Crystal record: Mo3CrN4 (P2/m)

This crystal was built from Mo3FeN4 (P2/m; itself made from MoN by substitution) by replacing Fe by Cr.

How was it computed?
PBE: plane-wave DFT (VASP), gave the structure
SevenNet-0: machine-learned potential, relaxed for itself

Computing times, on virtual CPUs of a shared server
Method | k-points | One run
PBE (VASP) | 7×13×7 | 4.4 min on 8 CPUs
LAK (VASP) | 7×13×7 | 6.2 min on 12 CPUs
SevenNet-0 | n/a | under 1 s on 1 CPU
One run is the wall time to compute the 8-atom cell from scratch, at fixed geometry with those k-points, plus any analysis of its bands, orbitals and charges, which differs between methods.

A machine-learned potential finds that this structure, once disturbed, distorts and gains at least 11 meV per atom. The density of states is a broadened average over interpolated bands, and can be 20% or more from the value at the Fermi level itself. The spins were started parallel, and another order may lie lower.

Where are the atoms?
Monoclinic, P2/m (No. 10), with a = 4.899 Å, b = 2.830 Å, c = 5.561 Å, β = 90.0°
N 2n (0.162, 1/2, 0.761), 2m (0.328, 0, 0.244)
Cr 1a (0, 0, 0)
Mo 1c (0, 0, 1/2), 1e (1/2, 1/2, 0), 1h (1/2, 1/2, 1/2)

What does the calculation predict?
Property | PBE | SevenNet-0
Formation energy (eV/atom) | −0.419 | −0.472
Spin moment per atom (μB) | 0.02 | n/a
Volume per atom (Å³) | 9.64 | 9.79
Bulk modulus (GPa) | n/a | 345
Density of states at E_F (states/eV per atom) | 0.55 | n/a

It has no band gap in PBE, and the states at the Fermi level are mainly Mo d and Cr d. Local-orbital PBE in the program SIESTA disagrees on the formation energy, giving −0.602 eV/atom.

What is known of its stability?
At 0 K, SevenNet-0 finds it unstable, with imaginary vibration at the zone centre (down to 98i cm⁻¹).